Relaxed structures: Ba2SrAs2

Biaxial strain was applied to Ba2SrAs2 in the (0001) plane. Positive strain is tensile. Indices refer to the conventional cell of the ordered crystal (P-3m1). The atoms and the rest of the lattice relaxed, so that the only stress is the imposed one.

Ba2SrAs2 (P-3m1), relaxed in HSE06 (our DFT code):
{"group": "P-3m1", "cell": {"a": 5.453, "c": 7.088}, "sites": [["As", "2d", "1/3", "2/3", 0.7936], ["Ba", "2d", "1/3", "2/3", 0.3039], ["Sr", "1a", 0, 0, 0]]}

Ba2SrAs2 (P-3m1), relaxed in AM05 (SIESTA):
{"group": "P-3m1", "cell": {"a": 5.425, "c": 7.034}, "sites": [["As", "2d", "1/3", "2/3", 0.7944], ["Ba", "2d", "1/3", "2/3", 0.3031], ["Sr", "1a", 0, 0, 0]]}

Ba2SrAs2 (P-3m1), -1.5% biaxial strain in the (0001) plane, relaxed in HSE06 (our DFT code):
{"group": "P-3m1", "cell": {"a": 5.371, "c": 7.246}, "sites": [["As", "2d", "1/3", "2/3", 0.7935], ["Ba", "2d", "1/3", "2/3", 0.3104], ["Sr", "1a", 0, 0, 0]]}

Ba2SrAs2 (P-3m1), -1.5% biaxial strain in the (0001) plane, relaxed in PBEsol (our DFT code):
{"group": "P-3m1", "cell": {"a": 5.325, "c": 7.031}, "sites": [["As", "2d", "1/3", "2/3", 0.7974], ["Ba", "2d", "1/3", "2/3", 0.3076], ["Sr", "1a", 0, 0, 0]]}

Ba2SrAs2 (P-3m1), -1.5% biaxial strain in the (0001) plane, relaxed in r2SCAN (our DFT code):
{"group": "P-3m1", "cell": {"a": 5.377, "c": 7.246}, "sites": [["As", "2d", "1/3", "2/3", 0.7937], ["Ba", "2d", "1/3", "2/3", 0.3109], ["Sr", "1a", 0, 0, 0]]}

Ba2SrAs2 (P-3m1), -1.5% biaxial strain in the (0001) plane, relaxed in LDA (VASP):
{"group": "P-3m1", "cell": {"a": 5.28, "c": 6.925}, "sites": [["As", "2d", "1/3", "2/3", 0.7982], ["Ba", "2d", "1/3", "2/3", 0.3065], ["Sr", "1a", 0, 0, 0]]}

Ba2SrAs2 (P-3m1), -0.75% biaxial strain in the (0001) plane, relaxed in HSE06 (our DFT code):
{"group": "P-3m1", "cell": {"a": 5.412, "c": 7.159}, "sites": [["As", "2d", "1/3", "2/3", 0.7936], ["Ba", "2d", "1/3", "2/3", 0.3068], ["Sr", "1a", 0, 0, 0]]}

Ba2SrAs2 (P-3m1), -0.75% biaxial strain in the (0001) plane, relaxed in PBEsol (our DFT code):
{"group": "P-3m1", "cell": {"a": 5.366, "c": 6.963}, "sites": [["As", "2d", "1/3", "2/3", 0.797], ["Ba", "2d", "1/3", "2/3", 0.3043], ["Sr", "1a", 0, 0, 0]]}

Ba2SrAs2 (P-3m1), -0.75% biaxial strain in the (0001) plane, relaxed in r2SCAN (our DFT code):
{"group": "P-3m1", "cell": {"a": 5.418, "c": 7.161}, "sites": [["As", "2d", "1/3", "2/3", 0.7937], ["Ba", "2d", "1/3", "2/3", 0.3073], ["Sr", "1a", 0, 0, 0]]}

Ba2SrAs2 (P-3m1), -0.75% biaxial strain in the (0001) plane, relaxed in LDA (VASP):
{"group": "P-3m1", "cell": {"a": 5.32, "c": 6.863}, "sites": [["As", "2d", "1/3", "2/3", 0.7975], ["Ba", "2d", "1/3", "2/3", 0.303], ["Sr", "1a", 0, 0, 0]]}

Ba2SrAs2 (P-3m1), +0.75% biaxial strain in the (0001) plane, relaxed in HSE06 (our DFT code):
{"group": "P-3m1", "cell": {"a": 5.494, "c": 7.031}, "sites": [["As", "2d", "1/3", "2/3", 0.7934], ["Ba", "2d", "1/3", "2/3", 0.3015], ["Sr", "1a", 0, 0, 0]]}

Ba2SrAs2 (P-3m1), +0.75% biaxial strain in the (0001) plane, relaxed in PBEsol (our DFT code):
{"group": "P-3m1", "cell": {"a": 5.447, "c": 6.863}, "sites": [["As", "2d", "1/3", "2/3", 0.7959], ["Ba", "2d", "1/3", "2/3", 0.2994], ["Sr", "1a", 0, 0, 0]]}

Ba2SrAs2 (P-3m1), +0.75% biaxial strain in the (0001) plane, relaxed in r2SCAN (our DFT code):
{"group": "P-3m1", "cell": {"a": 5.5, "c": 7.036}, "sites": [["As", "2d", "1/3", "2/3", 0.7933], ["Ba", "2d", "1/3", "2/3", 0.3018], ["Sr", "1a", 0, 0, 0]]}

Ba2SrAs2 (P-3m1), +0.75% biaxial strain in the (0001) plane, relaxed in LDA (VASP):
{"group": "P-3m1", "cell": {"a": 5.401, "c": 6.774}, "sites": [["As", "2d", "1/3", "2/3", 0.7962], ["Ba", "2d", "1/3", "2/3", 0.2983], ["Sr", "1a", 0, 0, 0]]}

Ba2SrAs2 (P-3m1), +1.5% biaxial strain in the (0001) plane, relaxed in HSE06 (our DFT code):
{"group": "P-3m1", "cell": {"a": 5.535, "c": 6.982}, "sites": [["As", "2d", "1/3", "2/3", 0.7931], ["Ba", "2d", "1/3", "2/3", 0.2995], ["Sr", "1a", 0, 0, 0]]}

Ba2SrAs2 (P-3m1), +1.5% biaxial strain in the (0001) plane, relaxed in PBEsol (our DFT code):
{"group": "P-3m1", "cell": {"a": 5.487, "c": 6.825}, "sites": [["As", "2d", "1/3", "2/3", 0.7954], ["Ba", "2d", "1/3", "2/3", 0.2976], ["Sr", "1a", 0, 0, 0]]}

Ba2SrAs2 (P-3m1), +1.5% biaxial strain in the (0001) plane, relaxed in r2SCAN (our DFT code):
{"group": "P-3m1", "cell": {"a": 5.541, "c": 6.988}, "sites": [["As", "2d", "1/3", "2/3", 0.793], ["Ba", "2d", "1/3", "2/3", 0.2997], ["Sr", "1a", 0, 0, 0]]}

Ba2SrAs2 (P-3m1), +1.5% biaxial strain in the (0001) plane, relaxed in LDA (VASP):
{"group": "P-3m1", "cell": {"a": 5.441, "c": 6.742}, "sites": [["As", "2d", "1/3", "2/3", 0.7955], ["Ba", "2d", "1/3", "2/3", 0.2964], ["Sr", "1a", 0, 0, 0]]}

Ba2SrAs2 (P-3m1), +1.5% biaxial strain in the (0001) plane, relaxed in AM05 (SIESTA):
{"group": "P-3m1", "cell": {"a": 5.506, "c": 6.923}, "sites": [["As", "2d", "1/3", "2/3", 0.7932], ["Ba", "2d", "1/3", "2/3", 0.2977], ["Sr", "1a", 0, 0, 0]]}

Ba2SrAs2 (P-3m1), +1.5% biaxial strain in the (0001) plane, other dimensions held, relaxed in HSE06 (our DFT code):
{"group": "P-3m1", "cell": {"a": 5.535, "c": 7.089}, "sites": [["As", "2d", "1/3", "2/3", 0.7926], ["Ba", "2d", "1/3", "2/3", 0.3008], ["Sr", "1a", 0, 0, 0]]}

Ba2SrAs2 (P-3m1), +1.5% biaxial strain in the (0001) plane, other dimensions held, relaxed in PBEsol (our DFT code):
{"group": "P-3m1", "cell": {"a": 5.487, "c": 6.909}, "sites": [["As", "2d", "1/3", "2/3", 0.7952], ["Ba", "2d", "1/3", "2/3", 0.2984], ["Sr", "1a", 0, 0, 0]]}

Ba2SrAs2 (P-3m1), +1.5% biaxial strain in the (0001) plane, other dimensions held, relaxed in r2SCAN (our DFT code):
{"group": "P-3m1", "cell": {"a": 5.541, "c": 7.092}, "sites": [["As", "2d", "1/3", "2/3", 0.7926], ["Ba", "2d", "1/3", "2/3", 0.301], ["Sr", "1a", 0, 0, 0]]}

Ba2SrAs2 (P-3m1), +1.5% biaxial strain in the (0001) plane, other dimensions held, relaxed in LDA (VASP):
{"group": "P-3m1", "cell": {"a": 5.441, "c": 6.816}, "sites": [["As", "2d", "1/3", "2/3", 0.7955], ["Ba", "2d", "1/3", "2/3", 0.2971], ["Sr", "1a", 0, 0, 0]]}
